Relaxed structures: W2Sn2SSe7

In W2Sn2SSe7, every Sn atom was replaced by Ta or Re. Each began in the structure of W2Sn2SSe7, and the atoms and the lattice relaxed within its symmetry.

W2Sn2SSe7 (P3m1), relaxed in rev-vdW-DF2 (VASP):
{"group": "P3m1", "cell": {"a": 3.501, "c": 25.412}, "sites": [["S", "1a", 0, 0, 0.9422], ["Se", "1a", 0, 0, 0.3092], ["Se", "1a", 0, 0, 0.4365], ["Se", "1a", 0, 0, 0.8057], ["Se", "1b", "1/3", "2/3", 0.0586], ["Se", "1b", "1/3", "2/3", 0.1859], ["Se", "1b", "1/3", "2/3", 0.5578], ["Se", "1b", "1/3", "2/3", 0.7016], ["Sn", "1a", 0, 0, 0.6291], ["Sn", "1b", "1/3", "2/3", 0.8785], ["W", "1a", 0, 0, 0.1223], ["W", "1b", "1/3", "2/3", 0.3728]]}

W2Ta2SSe7 (P3m1), relaxed in rev-vdW-DF2 (VASP):
{"group": "P3m1", "cell": {"a": 3.36, "c": 25.791}, "sites": [["S", "1a", 0, 0, 0.9401], ["Se", "1a", 0, 0, 0.309], ["Se", "1a", 0, 0, 0.4381], ["Se", "1a", 0, 0, 0.8135], ["Se", "1b", "1/3", "2/3", 0.0581], ["Se", "1b", "1/3", "2/3", 0.1871], ["Se", "1b", "1/3", "2/3", 0.5593], ["Se", "1b", "1/3", "2/3", 0.6922], ["Ta", "1a", 0, 0, 0.6258], ["Ta", "1b", "1/3", "2/3", 0.8808], ["W", "1a", 0, 0, 0.1227], ["W", "1b", "1/3", "2/3", 0.3735]]}

W2Re2SSe7 (P3m1), held on the lattice of W2Sn2SSe7, relaxed in rev-vdW-DF2 (VASP):
{"group": "P3m1", "cell": {"a": 3.501, "c": 25.417}, "sites": [["Re", "1a", 0, 0, 0.6287], ["Re", "1b", "1/3", "2/3", 0.8772], ["S", "1a", 0, 0, 0.9308], ["Se", "1a", 0, 0, 0.3128], ["Se", "1a", 0, 0, 0.4403], ["Se", "1a", 0, 0, 0.8159], ["Se", "1b", "1/3", "2/3", 0.0563], ["Se", "1b", "1/3", "2/3", 0.1839], ["Se", "1b", "1/3", "2/3", 0.5682], ["Se", "1b", "1/3", "2/3", 0.6892], ["W", "1a", 0, 0, 0.1201], ["W", "1b", "1/3", "2/3", 0.3766]]}
